Monoclinic Y2GaAl3N6 from first principles

This crystal was derived from In2GaAl3N6 (Cm; itself made from AlN by substitution) by replacing In by Y.

Method
The geometry is from PBEsol (VASP, 520 eV cutoff) under symmetry constraints. Single-point runs followed with the hybrid PBE0@PBE (GPAW) and mBJ (VASP). Values from the machine-learned potential MACE-MPA-0 follow a separate relaxation.

Computing times, on virtual CPUs of a shared server
Method | k-points | One run
PBEsol (VASP) | 8×8×4 | not given
mBJ (VASP) | 8×8×4 | not given
PBE0@PBE (GPAW) | 5×5×2 | 6 min on 6 CPUs
MACE-MPA-0 | n/a | under 1 s on 1 CPU
One run is the wall time to compute the 12-atom cell from scratch, at fixed geometry with those k-points, plus any analysis of its bands, orbitals and charges, which differs between methods.

In PBEsol, the valence edge lies off the points of symmetry and was only roughly located, which at times puts the hole mass 10% or more off.

Properties
Band gap (eV): PBEsol gives 2.11, PBE0@PBE gives 4.08, mBJ gives 3.44
Formation energy (eV/atom): PBEsol gives −1.263, MACE-MPA-0 gives −1.194
Volume per atom (Å³): PBEsol gives 12.70, MACE-MPA-0 gives 13.11
Bulk modulus (GPa): MACE-MPA-0 gives 145
Harmonic-mean electron mass (m_e): PBEsol gives 0.288, mBJ gives 0.384
Harmonic-mean hole mass (m_e): PBEsol gives 1.37, mBJ gives 1.58

In PBEsol the gap is indirect; the valence edge is mainly N p.

Stability
At 0 K, MACE-MPA-0 finds no imaginary vibration in a supercell of 24 atoms.

Structure
The crystal is monoclinic (Cm). Its primitive cell in fractional coordinates:
a, b, c = 3.33, 6.168, 7.854 Å; α, β, γ = 100.73°, 90°, 105.66°
N 0.8653 0.7306 0.7976
N 0.2418 0.4837 0.121
N 0.4953 0.9907 0.1132
N 0.9169 0.8338 0.4266
N 0.1983 0.3966 0.5265
N 0.5595 0.1191 0.738
Al 0.442 0.8841 0.8679
Al 0.0543 0.1085 0.6182
Al 0.7877 0.5754 0.5644
Ga 0.3842 0.7684 0.2783
Y 0.7214 0.4428 0.9415
Y 0.0932 0.1863 0.2468

Y has 4 N at 2.16 to 2.31 Å; Al has 4 N at 1.88 to 2.04 Å; Ga has 4 N at 1.89 to 2.03 Å.